Relaxed structures: BaSrHf2O6

A uniaxial stress strained BaSrHf2O6 along [001]. Positive strain is tensile. The atoms and the rest of the lattice relaxed, so that the only stress is the imposed one.

BaSrHf2O6 (P4/mmm), -2% uniaxial strain along [001], relaxed in PBEsol (Quantum ESPRESSO):
{"group": "P4/mmm", "cell": {"a": 4.149, "c": 8.101}, "sites": [["Ba", "1d", 0.5, 0.5, 0.5], ["Hf", "2g", 0, 0, 0.2472], ["O", "1a", 0, 0, 0], ["O", "1b", 0, 0, 0.5], ["O", "4i", 0, 0.5, 0.2436], ["Sr", "1c", 0.5, 0.5, 0]]}

BaSrHf2O6 (P4/mmm), -1% uniaxial strain along [001], relaxed in PBEsol (Quantum ESPRESSO):
{"group": "P4/mmm", "cell": {"a": 4.141, "c": 8.184}, "sites": [["Ba", "1d", 0.5, 0.5, 0.5], ["Hf", "2g", 0, 0, 0.247], ["O", "1a", 0, 0, 0], ["O", "1b", 0, 0, 0.5], ["O", "4i", 0, 0.5, 0.2436], ["Sr", "1c", 0.5, 0.5, 0]]}

BaSrHf2O6 (P4/mmm), +1% uniaxial strain along [001], relaxed in PBEsol (Quantum ESPRESSO):
{"group": "P4/mmm", "cell": {"a": 4.126, "c": 8.349}, "sites": [["Ba", "1d", 0.5, 0.5, 0.5], ["Hf", "2g", 0, 0, 0.2466], ["O", "1a", 0, 0, 0], ["O", "1b", 0, 0, 0.5], ["O", "4i", 0, 0.5, 0.2436], ["Sr", "1c", 0.5, 0.5, 0]]}

BaSrHf2O6 (P4/mmm), +2% uniaxial strain along [001], relaxed in PBEsol (Quantum ESPRESSO):
{"group": "P4/mmm", "cell": {"a": 4.119, "c": 8.431}, "sites": [["Ba", "1d", 0.5, 0.5, 0.5], ["Hf", "2g", 0, 0, 0.2464], ["O", "1a", 0, 0, 0], ["O", "1b", 0, 0, 0.5], ["O", "4i", 0, 0.5, 0.2435], ["Sr", "1c", 0.5, 0.5, 0]]}

BaSrHf2O6 (P4/mmm), +2% uniaxial strain along [001], other dimensions held, relaxed in PBEsol (Quantum ESPRESSO):
{"group": "P4/mmm", "cell": {"a": 4.133, "c": 8.431}, "sites": [["Ba", "1d", 0.5, 0.5, 0.5], ["Hf", "2g", 0, 0, 0.2464], ["O", "1a", 0, 0, 0], ["O", "1b", 0, 0, 0.5], ["O", "4i", 0, 0.5, 0.2436], ["Sr", "1c", 0.5, 0.5, 0]]}
